LiMgRh8Zn2Ga4 (I4/mmm)

LiMgRh8Zn2Ga4 was built from MgRh4ZnGa2 (P4/mmm) by rearranging the Mg and Ga atoms into a pattern of space group P4/mmm, then replacing 50% of the Mg by Li in an ordered pattern.

Structure relaxed by r2SCAN in the program VASP. Also run on that structure: optPBE-vdW (VASP). Relaxed separately: PBEsol (Quantum ESPRESSO) and the machine-learned potential PET-OMAD-S.

Computing times, on virtual CPUs of a shared Intel Xeon server
Method | k-points | One run
r2SCAN (VASP) | 6×6×6 | not given
r2SCAN (GPAW) | 6×6×6 | 12 min on 8 CPUs
PBEsol (Quantum ESPRESSO) | 6×6×6 | not given
optPBE-vdW (VASP) | 6×6×6 | not given
PET-OMAD-S | n/a | under 1 s on 1 CPU
One run is the wall time to compute the 16-atom cell from scratch, at fixed geometry with those k-points, plus any analysis of its bands, orbitals and charges, which differs between methods.

optPBE-vdW is a nonlocal van der Waals functional whose exchange was fitted to molecular dimers. The density of states is a broadened average over interpolated bands, and can be 20% or more from the value at the Fermi level itself.

The crystal is tetragonal, I4/mmm (No. 139), with a = 5.976 Å, c = 12.005 Å. Its sites are Ga 4c (0, 1/2, 0), 4d (0, 1/2, 1/4); Zn 4e (0, 0, 0.2529); Li 2a (0, 0, 0); Mg 2b (0, 0, 1/2); Rh 16m (0.246, 0.246, 0.1262).

Property | Method and value
Formation energy (eV/atom) | r2SCAN gives −0.651, PBEsol gives −0.604, PET-OMAD-S gives −0.609
Volume per atom (Å³) | r2SCAN gives 13.40, PBEsol gives 13.21, PET-OMAD-S gives 13.20
Bulk modulus (GPa) | PET-OMAD-S gives 174
Density of states within 0.4 eV of E_F (states/eV per atom) | r2SCAN gives 0.36, PBEsol gives 0.42, optPBE-vdW gives 0.41

It has no band gap in r2SCAN, and the states at the Fermi level are mainly Rh d.

At 0 K, PET-OMAD-S finds no imaginary vibration in a supercell of 64 atoms.